Relaxed structures: BaHfS3

The crystal structure of BaHfS3 was changed from P4mm to Pm-3m or I4/mcm. The composition was held, and the atoms and the lattice relaxed within each structure's symmetry.

BaHfS3 (P4mm), unstable to distortion according to a learned potential, relaxed in PBEsol (GPAW):
{"group": "P4mm", "cell": {"a": 4.952, "c": 4.954}, "sites": [["Ba", "1b", 0.5, 0.5, 0.4859], ["Hf", "1a", 0, 0, 0.9852], ["S", "1a", 0, 0, 0.4885], ["S", "2c", 0, 0.5, 0.9922]]}

BaHfS3 (P4mm), unstable to distortion according to a learned potential, relaxed in PBE (VASP):
{"group": "P4mm", "cell": {"a": 5.003, "c": 5.003}, "sites": [["Ba", "1b", 0.5, 0.5, 0.487], ["Hf", "1a", 0, 0, 0.9875], ["S", "1a", 0, 0, 0.489], ["S", "2c", 0, 0.5, 0.9902]]}

BaHfS3 (I4/mcm), relaxed in PBE (VASP):
{"group": "I4/mcm", "cell": {"a": 6.969, "c": 10.169}, "sites": [["Ba", "4b", 0, 0.5, 0.25], ["Hf", "4c", 0, 0, 0], ["S", "4a", 0, 0, 0.25], ["S", "8h", 0.1967, 0.3033, 0.5]]}
